Crystal record: IrNiCo8 (P-6m2)

IrNiCo8 was modelled from IrRhCo8 (P-6m2; itself made from Co by substitution) by replacing Rh by Ni.

We optimised the atoms and lattice with plane-wave PBE, keeping the symmetry. For comparison we relaxed it with the machine-learned potential SevenNet-0 and r2SCAN.

Computing times, on virtual CPUs of a shared Intel Xeon (Granite Rapids) server
Method | k-points | One run
PBE | 15×15×2 | 94 s on 8 CPUs
r2SCAN | 15×15×2 | 80 s on 8 CPUs
SevenNet-0 | n/a | under 1 s on 1 CPU
One run is the wall time to compute the 10-atom cell from scratch, at fixed geometry with those k-points, plus any analysis of its bands, orbitals and charges, which differs between methods.

The density of states is a broadened average over interpolated bands, and can be 20% or more from the value at the Fermi level itself. The spins were started parallel, and another order may lie lower.

The crystal is hexagonal (P-6m2). Its primitive cell in extended XYZ format, in Å:
10
Lattice="2.553 0 0 -1.2765 2.211 0 0 0 20.2789" pbc="T T T"
Co 0 1.474 2.012
Co 0 0 3.974
Co 0 1.474 5.992
Co 0 0 7.954
Co 0 0 12.325
Co 0 1.474 14.287
Co 0 0 16.305
Co 0 1.474 18.266
Ni 0 0 0
Ir 0 1.474 10.139

Property | Method and value
Formation energy (eV/atom) | PBE gives 0.039, SevenNet-0 gives 0.041
Spin moment per atom (μB) | PBE gives 1.41, r2SCAN gives 1.55
Volume per atom (Å³) | PBE gives 11.45, SevenNet-0 gives 11.42, r2SCAN gives 11.24
Bulk modulus (GPa) | SevenNet-0 gives 198
Density of states at E_F (states/eV per atom) | PBE gives 0.96, r2SCAN gives 0.65

It has no band gap in PBE, and the states at the Fermi level are mainly Co d.

At 0 K, SevenNet-0 finds no imaginary vibration at the zone centre. In PBE it is unstable against its elements.